Relaxed structures: In3AlGaAs5

A uniaxial stress strained In3AlGaAs5 along [010]. Positive strain is tensile. Indices refer to the conventional cell of the ordered crystal (Cm). The atoms and the rest of the lattice relaxed, so that the only stress is the imposed one.

In3AlGaAs5 (Cm), -1% uniaxial strain along [010], relaxed in PBEsol:
{"group": "Cm", "cell": {"a": 21.721, "b": 4.14, "c": 5.949, "beta": 105.87}, "sites": [["Al", "2a", 0.0975, 0, 0.847], ["As", "2a", 0, 0, 0.9825], ["As", "2a", 0.0999, 0.5, 0.6213], ["As", "2a", 0.1939, 0, 0.1785], ["As", "2a", 0.3059, 0.5, 0.7911], ["As", "2a", 0.4002, 0, 0.4219], ["Ga", "2a", 0.4025, 0.5, 0.6538], ["In", "2a", 0.1994, 0.5, 0.45], ["In", "2a", 0.3007, 0, 0.0521], ["In", "2a", 0.4999, 0, 0.2517]]}

In3AlGaAs5 (Cm), -0.5% uniaxial strain along [010], relaxed in PBEsol:
{"group": "Cm", "cell": {"a": 21.715, "b": 4.161, "c": 5.934, "beta": 105.83}, "sites": [["Al", "2a", 0.0976, 0, 0.8466], ["As", "2a", 0.0001, 0, 0.9829], ["As", "2a", 0.0999, 0.5, 0.6218], ["As", "2a", 0.194, 0, 0.1789], ["As", "2a", 0.3058, 0.5, 0.7915], ["As", "2a", 0.4002, 0, 0.4223], ["Ga", "2a", 0.4025, 0.5, 0.6536], ["In", "2a", 0.1994, 0.5, 0.4494], ["In", "2a", 0.3008, 0, 0.0516], ["In", "2a", 0.4999, 0, 0.2513]]}

In3AlGaAs5 (Cm), +0.5% uniaxial strain along [010], relaxed in PBEsol:
{"group": "Cm", "cell": {"a": 21.702, "b": 4.202, "c": 5.904, "beta": 105.76}, "sites": [["Al", "2a", 0.0976, 0, 0.846], ["As", "2a", 0.0001, 0, 0.9837], ["As", "2a", 0.0999, 0.5, 0.6229], ["As", "2a", 0.194, 0, 0.1796], ["As", "2a", 0.3058, 0.5, 0.7921], ["As", "2a", 0.4002, 0, 0.4232], ["Ga", "2a", 0.4024, 0.5, 0.653], ["In", "2a", 0.1993, 0.5, 0.4483], ["In", "2a", 0.3008, 0, 0.0507], ["In", "2a", 0.4999, 0, 0.2505]]}

In3AlGaAs5 (Cm), +1% uniaxial strain along [010], relaxed in PBEsol:
{"group": "Cm", "cell": {"a": 21.696, "b": 4.223, "c": 5.888, "beta": 105.72}, "sites": [["Al", "2a", 0.4024, 0.5, 0.1543], ["As", "2a", 0.0998, 0.5, 0.5764], ["As", "2a", 0.1942, 0, 0.2075], ["As", "2a", 0.306, 0.5, 0.8201], ["As", "2a", 0.4001, 0, 0.3766], ["As", "2a", 0.4999, 0.5, 0.0159], ["Ga", "2a", 0.0976, 0, 0.3472], ["In", "2a", 0.0001, 0.5, 0.7499], ["In", "2a", 0.1991, 0.5, 0.9498], ["In", "2a", 0.3007, 0, 0.5523]]}

In3AlGaAs5 (Cm), +1% uniaxial strain along [010], other dimensions held, relaxed in PBEsol:
{"group": "Cm", "cell": {"a": 21.708, "b": 4.223, "c": 5.919, "beta": 105.8}, "sites": [["Al", "2a", 0.4024, 0.5, 0.1542], ["As", "2a", 0.0998, 0.5, 0.5765], ["As", "2a", 0.1943, 0, 0.2075], ["As", "2a", 0.306, 0.5, 0.82], ["As", "2a", 0.4001, 0, 0.3768], ["As", "2a", 0.4999, 0.5, 0.0158], ["Ga", "2a", 0.0976, 0, 0.3471], ["In", "2a", 0.0001, 0.5, 0.7499], ["In", "2a", 0.1991, 0.5, 0.9498], ["In", "2a", 0.3008, 0, 0.5523]]}
